Relaxed structures: LaZn2GaAl

Films of LaZn2GaAl were cut with (010) or (100) faces. Each has the bulk's composition, and bare surfaces. Indices refer to the conventional cell of the ordered crystal (Imm2). On the tetragonal axes of the simpler crystal in which Zn and Ga aren't told apart, (010) is of the type {100} and (100) is of the type {100}. The in-plane lattice was held at the bulk's, and all atoms relaxed.

LaZn2GaAl (Imm2), relaxed in r2SCAN+SOC:
{"group": "Imm2", "cell": {"a": 4.24, "b": 4.257, "c": 10.868}, "sites": [["Al", "2b", 0, 0.5, 0.7507], ["Ga", "2a", 0, 0, 0.3908], ["La", "2a", 0, 0, 0.0009], ["Zn", "2a", 0, 0, 0.6203], ["Zn", "2b", 0, 0.5, 0.2516]]}

The (010) surface of LaZn2GaAl (Imm2), 10.5 Å film, relaxed in r2SCAN:
25
Lattice="10.8671 0 0 0 4.2413 0 0 0 21.4316" pbc="T T F"
Al 2.755 0 6.383
Ga 1.36 2.121 6.431
Zn 9.599 2.121 6.37
La 5.321 2.121 6.479
Zn 8.145 0 6.554
La 0.011 0 8.497
Ga 6.583 0 8.545
Zn 4.089 0 8.573
Al 8.108 2.121 8.554
Zn 2.697 2.121 8.651
Al 2.683 0 10.716
Zn 8.11 0 10.716
Ga 1.145 2.121 10.716
La 5.403 2.121 10.716
Zn 9.522 2.121 10.716
Zn 2.697 2.121 12.781
La 0.011 0 12.934
Zn 4.089 0 12.859
Ga 6.583 0 12.887
Al 8.108 2.121 12.877
Zn 8.145 0 14.877
Al 2.755 0 15.049
Ga 1.36 2.121 15.001
La 5.321 2.121 14.953
Zn 9.599 2.121 15.062

The (010) surface of LaZn2GaAl (Imm2), 10.5 Å film, relaxed in PBEsol:
25
Lattice="10.786 0 0 0 4.2034 0 0 0 21.4316" pbc="T T F"
Al 2.754 0 6.41
Zn 9.52 2.102 6.407
Ga 1.333 2.102 6.466
La 5.312 2.102 6.535
Zn 8.073 0 6.587
La 0.017 0 8.515
Zn 4.056 0 8.589
Ga 6.521 0 8.579
Al 8.052 2.102 8.585
Zn 2.674 2.102 8.665
Al 2.66 0 10.716
Zn 8.046 0 10.716
Ga 1.125 2.102 10.716
La 5.359 2.102 10.716
Zn 9.46 2.102 10.716
Zn 4.056 0 12.842
Zn 2.674 2.102 12.766
Al 8.052 2.102 12.846
La 0.017 0 12.917
Ga 6.521 0 12.853
Zn 8.073 0 14.844
La 5.312 2.102 14.896
Al 2.754 0 15.021
Ga 1.333 2.102 14.966
Zn 9.52 2.102 15.024

The (010) surface of LaZn2GaAl (Imm2), 10.5 Å film, relaxed in r2SCAN+SOC:
25
Lattice="10.8676 0 0 0 4.2405 0 0 0 21.4316" pbc="T T F"
Al 2.756 0 6.383
Ga 1.361 2.12 6.433
Zn 9.601 2.12 6.371
La 5.319 2.12 6.479
Zn 8.146 0 6.555
La 0.011 0 8.498
Ga 6.583 0 8.544
Zn 4.089 0 8.574
Al 8.109 2.12 8.554
Zn 2.697 2.12 8.652
Al 2.683 0 10.716
Zn 8.109 0 10.716
Ga 1.144 2.12 10.716
La 5.403 2.12 10.716
Zn 9.522 2.12 10.716
Zn 2.697 2.12 12.78
La 0.011 0 12.934
Zn 4.089 0 12.858
Ga 6.583 0 12.888
Al 8.109 2.12 12.878
Zn 8.146 0 14.877
Al 2.756 0 15.048
Ga 1.361 2.12 14.999
La 5.319 2.12 14.952
Zn 9.601 2.12 15.061

The (100) surface of LaZn2GaAl (Imm2), 10.5 Å film, relaxed in r2SCAN:
25
Lattice="4.2587 0 0 0 10.8671 0 0 0 21.4076" pbc="T T F"
Ga 2.129 1.362 6.334
Al 0 8.069 6.417
Zn 2.129 9.577 6.423
Zn 0 2.682 6.535
La 2.129 5.381 6.474
Ga 0 6.637 8.548
La 0 10.841 8.512
Al 2.129 2.695 8.609
Zn 0 4.138 8.568
Zn 2.129 8.099 8.55
Ga 2.129 1.165 10.704
Zn 0 2.693 10.704
La 2.129 5.431 10.704
Al 0 8.144 10.704
Zn 2.129 9.538 10.704
Al 2.129 2.695 12.799
Zn 0 4.138 12.84
Ga 0 6.637 12.86
Zn 2.129 8.099 12.857
La 0 10.841 12.895
Zn 0 2.682 14.872
La 2.129 5.381 14.934
Al 0 8.069 14.99
Zn 2.129 9.577 14.984
Ga 2.129 1.362 15.074

The (100) surface of LaZn2GaAl (Imm2), 10.5 Å film, relaxed in PBEsol:
25
Lattice="4.2152 0 0 0 10.786 0 0 0 21.4076" pbc="T T F"
Ga 2.108 1.345 6.355
Al 0 7.998 6.441
La 2.108 5.338 6.523
Zn 2.108 9.517 6.463
Zn 0 2.683 6.562
La 0 10.766 8.528
Al 2.108 2.675 8.628
Zn 0 4.109 8.597
Ga 0 6.577 8.567
Zn 2.108 8.041 8.572
Ga 2.108 1.139 10.704
Zn 0 2.663 10.704
La 2.108 5.396 10.704
Al 0 8.083 10.704
Zn 2.108 9.471 10.704
Al 2.108 2.675 12.78
Zn 0 4.109 12.811
Ga 0 6.577 12.84
Zn 2.108 8.041 12.835
La 0 10.766 12.879
Zn 0 2.683 14.846
La 2.108 5.338 14.885
Zn 2.108 9.517 14.944
Al 0 7.998 14.967
Ga 2.108 1.345 15.053

The (100) surface of LaZn2GaAl (Imm2), 10.5 Å film, relaxed in r2SCAN+SOC:
25
Lattice="4.2574 0 0 0 10.8676 0 0 0 21.4076" pbc="T T F"
Ga 2.129 1.361 6.335
Al 0 8.068 6.417
Zn 2.129 9.577 6.424
Zn 0 2.681 6.537
La 2.129 5.382 6.475
Ga 0 6.637 8.548
La 0 10.842 8.513
Al 2.129 2.696 8.609
Zn 0 4.139 8.568
Zn 2.129 8.1 8.551
Ga 2.129 1.166 10.704
Zn 0 2.693 10.704
La 2.129 5.43 10.704
Al 0 8.145 10.704
Zn 2.129 9.539 10.704
Al 2.129 2.696 12.799
Zn 0 4.139 12.84
Ga 0 6.637 12.859
Zn 2.129 8.1 12.857
La 0 10.842 12.895
Zn 0 2.681 14.871
La 2.129 5.382 14.933
Al 0 8.068 14.99
Zn 2.129 9.577 14.984
Ga 2.129 1.361 15.073
